Relaxed structures: Y4N3

In Y4N3, every Y atom was replaced by Sc or La. Each began in the structure of Y4N3, and the atoms and the lattice relaxed within its symmetry.

Y4N3 (Pm-3m), relaxed in optB88-vdW (VASP):
{"group": "Pm-3m", "cell": {"a": 4.894}, "sites": [["N", "3d", 0, 0, 0.5], ["Y", "1a", 0, 0, 0], ["Y", "3c", 0, 0.5, 0.5]]}

Y4N3 (Pm-3m), relaxed in LAK (VASP):
{"group": "Pm-3m", "cell": {"a": 4.947}, "sites": [["N", "3d", 0, 0, 0.5], ["Y", "1a", 0, 0, 0], ["Y", "3c", 0, 0.5, 0.5]]}

Y4N3 (Pm-3m), relaxed in SCAN+rVV10 (VASP):
{"group": "Pm-3m", "cell": {"a": 4.886}, "sites": [["N", "3d", 0, 0, 0.5], ["Y", "1a", 0, 0, 0], ["Y", "3c", 0, 0.5, 0.5]]}

Sc4N3 (Pm-3m), relaxed in PBEsol (our DFT code):
{"group": "Pm-3m", "cell": {"a": 4.468}, "sites": [["N", "3d", 0, 0, 0.5], ["Sc", "1a", 0, 0, 0], ["Sc", "3c", 0, 0.5, 0.5]]}

Sc4N3 (Pm-3m), relaxed in optB88-vdW (VASP):
{"group": "Pm-3m", "cell": {"a": 4.504}, "sites": [["N", "3d", 0, 0, 0.5], ["Sc", "1a", 0, 0, 0], ["Sc", "3c", 0, 0.5, 0.5]]}

Sc4N3 (Pm-3m), relaxed in LAK (VASP):
{"group": "Pm-3m", "cell": {"a": 4.543}, "sites": [["N", "3d", 0, 0, 0.5], ["Sc", "1a", 0, 0, 0], ["Sc", "3c", 0, 0.5, 0.5]]}

Sc4N3 (Pm-3m), relaxed in SCAN+rVV10 (VASP):
{"group": "Pm-3m", "cell": {"a": 4.497}, "sites": [["N", "3d", 0, 0, 0.5], ["Sc", "1a", 0, 0, 0], ["Sc", "3c", 0, 0.5, 0.5]]}

Sc4N3 (Pm-3m), relaxed in HSE06 (our DFT code):
{"group": "Pm-3m", "cell": {"a": 4.491}, "sites": [["N", "3d", 0, 0, 0.5], ["Sc", "1a", 0, 0, 0], ["Sc", "3c", 0, 0.5, 0.5]]}

La4N3 (Pm-3m), relaxed in PBEsol (our DFT code):
{"group": "Pm-3m", "cell": {"a": 5.214}, "sites": [["La", "1a", 0, 0, 0], ["La", "3c", 0, 0.5, 0.5], ["N", "3d", 0, 0, 0.5]]}

La4N3 (Pm-3m), relaxed in optB88-vdW (VASP):
{"group": "Pm-3m", "cell": {"a": 5.267}, "sites": [["La", "1a", 0, 0, 0], ["La", "3c", 0, 0.5, 0.5], ["N", "3d", 0, 0, 0.5]]}

La4N3 (Pm-3m), relaxed in LAK (VASP):
{"group": "Pm-3m", "cell": {"a": 5.338}, "sites": [["La", "1a", 0, 0, 0], ["La", "3c", 0, 0.5, 0.5], ["N", "3d", 0, 0, 0.5]]}

La4N3 (Pm-3m), relaxed in SCAN+rVV10 (VASP):
{"group": "Pm-3m", "cell": {"a": 5.248}, "sites": [["La", "1a", 0, 0, 0], ["La", "3c", 0, 0.5, 0.5], ["N", "3d", 0, 0, 0.5]]}

La4N3 (Pm-3m), relaxed in HSE06 (our DFT code):
{"group": "Pm-3m", "cell": {"a": 5.261}, "sites": [["La", "1a", 0, 0, 0], ["La", "3c", 0, 0.5, 0.5], ["N", "3d", 0, 0, 0.5]]}

La4N3 (Pm-3m), held on the lattice of Y4N3, relaxed in r2SCAN (our DFT code):
{"group": "Pm-3m", "cell": {"a": 4.9}, "sites": [["La", "1a", 0, 0, 0], ["La", "3c", 0, 0.5, 0.5], ["N", "3d", 0, 0, 0.5]]}

La4N3 (Pm-3m), held on the lattice of Y4N3, relaxed in PBEsol (our DFT code):
{"group": "Pm-3m", "cell": {"a": 4.855}, "sites": [["La", "1a", 0, 0, 0], ["La", "3c", 0, 0.5, 0.5], ["N", "3d", 0, 0, 0.5]]}

La4N3 (Pm-3m), held on the lattice of Y4N3, relaxed in optB88-vdW (VASP):
{"group": "Pm-3m", "cell": {"a": 4.894}, "sites": [["La", "1a", 0, 0, 0], ["La", "3c", 0, 0.5, 0.5], ["N", "3d", 0, 0, 0.5]]}

La4N3 (Pm-3m), held on the lattice of Y4N3, relaxed in LAK (VASP):
{"group": "Pm-3m", "cell": {"a": 4.947}, "sites": [["La", "1a", 0, 0, 0], ["La", "3c", 0, 0.5, 0.5], ["N", "3d", 0, 0, 0.5]]}

La4N3 (Pm-3m), held on the lattice of Y4N3, relaxed in SCAN+rVV10 (VASP):
{"group": "Pm-3m", "cell": {"a": 4.886}, "sites": [["La", "1a", 0, 0, 0], ["La", "3c", 0, 0.5, 0.5], ["N", "3d", 0, 0, 0.5]]}

La4N3 (Pm-3m), held on the lattice of Y4N3, relaxed in HSE06 (our DFT code):
{"group": "Pm-3m", "cell": {"a": 4.887}, "sites": [["La", "1a", 0, 0, 0], ["La", "3c", 0, 0.5, 0.5], ["N", "3d", 0, 0, 0.5]]}
